Na6VWO8 (P2)

This crystal was derived from Na6SnWO8 (P2; itself made from Li3SbO4 by substitution) by replacing Sn by V.

Method
We optimised the atoms and lattice with plane-wave PBEsol in our DFT code, keeping the symmetry. We then ran the hybrid HSE06 (our DFT code) on the result.

Computing times, on virtual CPUs of a shared Intel Xeon (Granite Rapids) server
Method | k-points | One run
PBEsol (our DFT code) | 5×4×5 | 3.6 min on 2 CPUs
HSE06 (our DFT code) | 3×2×3 | 9.1 min on 2 CPUs
One run is the wall time to compute the 16-atom cell from scratch, at fixed geometry with those k-points, plus any analysis of its bands, orbitals and charges, which differs between methods.

Spin-orbit coupling is left out of the properties listed below, though the crystal holds W. The spins were started parallel, and another order may lie lower.

Structure
{"space_group": "P2 (No. 3)", "abc_angstrom": [5.347, 6.444, 5.715], "angles": [90, 109.67, 90], "sites": [["O", "2e", 0.7675, 0.1019, 0.1956], ["O", "2e", 0.7043, 0.673, 0.2204], ["O", "2e", 0.2035, 0.3279, 0.222], ["O", "2e", 0.2519, 0.9026, 0.1886], ["Na", "1b", 0, 0.3839, 0.5], ["Na", "1d", 0.5, 0.6303, 0.5], ["Na", "1a", 0, 0.6223, 0], ["Na", "1c", 0.5, 0.3795, 0], ["Na", "1d", 0.5, 0.1152, 0.5], ["Na", "1b", 0, 0.879, 0.5], ["V", "1c", 0.5, 0.8512, 0], ["W", "1a", 0, 0.1278, 0]]}

Properties
Method | Band gap (eV) | Formation energy (eV/atom) | Spin moment per atom (μB) | Volume per atom (Å³)
PBEsol | 0.03 | −2.021 | 0.06 | 11.59
HSE06 | 2.54 | n/a | 0.06 | n/a

The PBEsol gap is so narrow that the bands may be crossed or inverted. Local-orbital PBEsol in the program CP2K has no result, as it didn't converge within the allowed steps. r2SCAN in our DFT code has no result, as its electronic state failed the program's own checks.

Stability
At 0 K, the machine-learned potential PET-OMat-S finds it unstable, with imaginary vibration at the zone centre (down to 270i cm⁻¹).